CsHgBiBr3Cl3 (P1)

CsHgBiBr3Cl3 was modelled from RbHgBiBr6 (P312) by replacing 50% of the Br by Cl in an ordered pattern, then replacing Rb by Cs.

Method
r2SCAN: meta-GGA DFT (our DFT code), gave the structure
HSE06: hybrid DFT (our DFT code), at the r2SCAN geometry
PBEsol: plane-wave DFT (our DFT code), relaxed for itself

Computing times, on virtual CPUs of a shared AMD EPYC server
Method | k-points | One run
r2SCAN (our DFT code) | 4×4×3 | 2.1 min on 1 CPU
PBEsol (our DFT code) | 4×4×3 | 70 s on 1 CPU
r2SCAN+D4 (our DFT code) | 4×4×3 | 85 s on 1 CPU
r2SCAN0 (VASP) | 2×2×2 | not given
HSE06 (our DFT code) | 2×2×2 | 52 s on 1 CPU
One run is the wall time to compute the 9-atom cell from scratch, at fixed geometry with those k-points, plus any analysis of its bands, orbitals and charges, which differs between methods.

Spin-orbit coupling is left out of the properties listed below, though the crystal holds Bi and Hg. The formation energy's elemental references include the Br2 molecule.

Structure
The crystal is triclinic (P1). Its primitive cell in extended XYZ format, in Å:
9
Lattice="7.3582 -0.021 0.0928 -3.6974 6.3143 0.0316 0.0909 0.0872 7.7002" pbc="T T T"
Br 3.138 0.291 5.622
Br 4.956 3.801 2.335
Br 1.243 2.121 2.447
Cl -1.315 2.769 5.68
Cl 2.301 4.073 5.376
Cl 0.926 6.185 2.238
Cs 7.228 0.079 7.583
Hg 3.849 2.066 3.88
Bi 0.129 4.204 3.93

Cs has 3 Br at 3.69 to 3.80 and 3 Cl at 3.43 to 3.45 Å; Hg has 3 Br at 2.57 to 2.97 and 2 Cl at 2.87 to 2.94 Å; Bi has 3 Br at 2.79 to 3.07 and 3 Cl at 2.61 to 2.73 Å.

Stability
At 0 K, r2SCAN finds a vibration that is very soft or unstable.

Properties
Property | r2SCAN | HSE06 | PBEsol
Band gap (eV) | 3.13 | 3.80 | 2.71
Formation energy (eV/atom) | −1.229 | n/a | −1.105
Volume per atom (Å³) | 39.67 | n/a | 38.30
Bulk modulus (GPa) | n/a | n/a | 9
Harmonic-mean electron mass (m_e) | 1.091 | n/a | 0.940
Long-wavelength refractive index | 1.76 | n/a | 1.85

In r2SCAN the conduction edge is mainly Hg s and Br p. LDA in the program VASP has no result, as its relaxation didn't settle in 14 steps.